Relaxed structures: Al2NP

In Al2NP, every Al atom was replaced by B or Ga. Each began in the structure of Al2NP, and the atoms and the lattice relaxed within its symmetry.

Al2NP (P-6m2), unstable to distortion according to a learned potential, relaxed in rev-vdW-DF2 (VASP):
{"group": "P-6m2", "cell": {"a": 3.615, "c": 7.173}, "sites": [["Al", "1a", 0, 0, 0], ["Al", "1b", 0, 0, 0.5], ["N", "1e", "2/3", "1/3", 0], ["P", "1d", "1/3", "2/3", 0.5]]}

Ga2NP (P-6m2), unstable to distortion according to a learned potential, relaxed in rev-vdW-DF2 (VASP):
{"group": "P-6m2", "cell": {"a": 3.629, "c": 7.109}, "sites": [["Ga", "1a", 0, 0, 0], ["Ga", "1b", 0, 0, 0.5], ["N", "1e", "2/3", "1/3", 0], ["P", "1d", "1/3", "2/3", 0.5]]}

Ga2NP (P-6m2), held on the lattice of Al2NP, relaxed in rev-vdW-DF2 (VASP):
{"group": "P-6m2", "cell": {"a": 3.615, "c": 7.176}, "sites": [["Ga", "1a", 0, 0, 0], ["Ga", "1b", 0, 0, 0.5], ["N", "1e", "2/3", "1/3", 0], ["P", "1d", "1/3", "2/3", 0.5]]}
